Relaxed structures: Y3ScIn2N6

In Y3ScIn2N6, every In atom was replaced by Al or Ga. Each began in the structure of Y3ScIn2N6, and the atoms and the lattice relaxed within its symmetry.

Y3ScAl2N6 (Pmmm), unstable to distortion according to a learned potential, relaxed in PBEsol (VASP):
{"group": "Pmmm", "cell": {"a": 3.258, "b": 4.609, "c": 9.763}, "sites": [["Al", "2q", 0, 0, 0.3341], ["N", "1d", 0.5, 0, 0.5], ["N", "1e", 0, 0.5, 0], ["N", "2r", 0, 0.5, 0.3344], ["N", "2s", 0.5, 0, 0.1765], ["Sc", "1a", 0, 0, 0], ["Y", "1h", 0.5, 0.5, 0.5], ["Y", "2t", 0.5, 0.5, 0.1708]]}

Y3ScGa2N6 (Pmmm), unstable to distortion according to a learned potential, relaxed in PBEsol (VASP):
{"group": "Pmmm", "cell": {"a": 3.299, "b": 4.635, "c": 9.844}, "sites": [["Ga", "2q", 0, 0, 0.3314], ["N", "1d", 0.5, 0, 0.5], ["N", "1e", 0, 0.5, 0], ["N", "2r", 0, 0.5, 0.3339], ["N", "2s", 0.5, 0, 0.1663], ["Sc", "1a", 0, 0, 0], ["Y", "1h", 0.5, 0.5, 0.5], ["Y", "2t", 0.5, 0.5, 0.1699]]}

Y3ScGa2N6 (Pmmm), held on the lattice of Y3ScIn2N6, relaxed in r2SCAN (VASP):
{"group": "Pmmm", "cell": {"a": 3.381, "b": 4.758, "c": 10.119}, "sites": [["Ga", "2q", 0, 0, 0.3311], ["N", "1d", 0.5, 0, 0.5], ["N", "1e", 0, 0.5, 0], ["N", "2r", 0, 0.5, 0.3337], ["N", "2s", 0.5, 0, 0.1664], ["Sc", "1a", 0, 0, 0], ["Y", "1h", 0.5, 0.5, 0.5], ["Y", "2t", 0.5, 0.5, 0.1701]]}

Y3ScGa2N6 (Pmmm), held on the lattice of Y3ScIn2N6, relaxed in PBEsol (VASP):
{"group": "Pmmm", "cell": {"a": 3.36, "b": 4.727, "c": 10.053}, "sites": [["Ga", "2q", 0, 0, 0.3308], ["N", "1d", 0.5, 0, 0.5], ["N", "1e", 0, 0.5, 0], ["N", "2r", 0, 0.5, 0.3337], ["N", "2s", 0.5, 0, 0.1645], ["Sc", "1a", 0, 0, 0], ["Y", "1h", 0.5, 0.5, 0.5], ["Y", "2t", 0.5, 0.5, 0.1696]]}
